Crystal record: Sr2IrO4 (P2/m)

This crystal was modelled from Ca2IrO4 (Cmmm) by replacing Ca by Mn, then rearranging the Mn and Ir atoms into a pattern of space group P2/m, then replacing Mn by Sr.

Method
We optimised the atoms and lattice with plane-wave r2SCAN in our DFT code, keeping the symmetry. For comparison we relaxed it with PBEsol (our DFT code) and the machine-learned potential SevenNet-0.

Computing times, on virtual CPUs of a shared AMD EPYC server
Method | k-points | One run
r2SCAN (our DFT code) | 8×12×8 | 1.8 min on 2 CPUs
PBEsol (our DFT code) | 8×12×8 | 2.1 min on 1 CPU
r2SCAN (our DFT code, second run) | 8×12×8 | 64 s on 2 CPUs
SCAN+rVV10 (VASP) | 8×12×8 | not given
HSE06 (our DFT code) | 7×10×7 | 68 s on 12 CPUs
SevenNet-0 | n/a | under 1 s on 1 CPU
One run is the wall time to compute the 7-atom cell from scratch, at fixed geometry with those k-points, plus any analysis of its bands, orbitals and charges, which differs between methods.

An atom moved by 1.3 Å as the cell relaxed, so its bonds may not be those that it was built with. The cell's proportions changed by 92% as it relaxed. r2SCAN often misses the gap of magnetic compounds like this one. Bulk Sr2IrO4 was computed with parallel spins. At its relaxed geometry under PBEsol, the lower of two antiparallel starts ends within 15 meV per magnetic atom, so the true order is left open.

Structure
The crystal is monoclinic (P2/m). Its primitive cell in fractional coordinates:
a, b, c = 5.976, 3.336, 8.424 Å; α, β, γ = 90°, 135.49°, 90°
O 0.9212 0 0.6934
O 0.0788 0 0.3066
O 0.7021 0.5 0.315
O 0.2979 0.5 0.685
Sr 0.5 0 0
Sr 0.5 0.5 0.5
Ir 0 0 0.5

Properties
Method | Formation energy (eV/atom) | Spin moment per atom (μB) | Volume per atom (Å³) | Bulk modulus (GPa)
r2SCAN | −2.020 | 0.14 | 16.82 | 88
PBEsol | −1.893 | 0.14 | 16.50 | 87
SevenNet-0 | n/a | n/a | 17.20 | 75

It has no band gap in r2SCAN, and the states at the Fermi level are mainly Ir d and O p.

Experiment
A sample of this composition has been made, with a cell that fits I41/acd (quoted by Ye et al., 2013).

Stability
At 0 K, PBEsol finds no imaginary vibration at the zone centre.